Relaxed structures: GdEuO2

Films of GdEuO2 with (11-20) faces were cut to different thicknesses. Each has the bulk's composition, and bare surfaces. Indices refer to the conventional cell of the ordered crystal (R3m). On the cubic axes of the simpler crystal in which Eu and Gd aren't told apart, (11-20) is of the type {110}. The in-plane lattice was held at the bulk's, and all atoms relaxed.

The (11-20) surface of GdEuO2 (R3m), 3.8 Å film, spin-polarized, relaxed in PBE:
8
Lattice="6.6672 0 0 -2.1985 6.2563 0 0 0 14.9143" pbc="T T F"
Eu 1.042 6.048 6.391
Gd 4.973 3.695 6.888
O -1.015 5.764 7.299
O 2.856 4.825 7.428
O 3.955 1.697 7.486
O 0.084 2.636 7.616
Gd 6.073 0.567 8.026
Eu 2.141 2.92 8.524

The (11-20) surface of GdEuO2 (R3m), 5.7 Å film, spin-polarized, relaxed in PBE:
12
Lattice="6.6672 0 0 -2.1985 6.2563 0 0 0 16.8285" pbc="T T F"
Eu 3.262 0.034 6.506
O 3.537 2.273 6.662
Gd 5.432 3.241 6.68
O -1.065 5.415 6.715
O -0.084 2.303 8.414
Eu 2.262 3.12 8.414
O 2.292 5.534 8.414
Gd 4.462 6.217 8.414
Gd 5.432 3.241 10.149
O -1.065 5.415 10.113
O 3.537 2.273 10.167
Eu 3.262 0.034 10.322

The (11-20) surface of GdEuO2 (R3m), 7.7 Å film, spin-polarized, relaxed in PBE:
16
Lattice="6.6672 0 0 -2.1985 6.2563 0 0 0 18.7428" pbc="T T F"
Eu 3.305 0.022 6.354
Gd 5.408 3.248 6.738
O 3.509 2.224 6.795
O -0.947 5.422 6.872
O 2.267 5.527 8.265
O -0.067 2.318 8.387
Eu 2.239 3.151 8.449
Gd 4.397 6.24 8.431
Eu 3.338 0.023 10.293
Gd 5.496 3.112 10.312
O -1.167 5.446 10.356
O 3.366 2.399 10.478
O 0.152 2.294 11.871
O 2.409 5.352 11.948
Gd 6.507 0.12 12.005
Eu 2.206 3.151 12.388
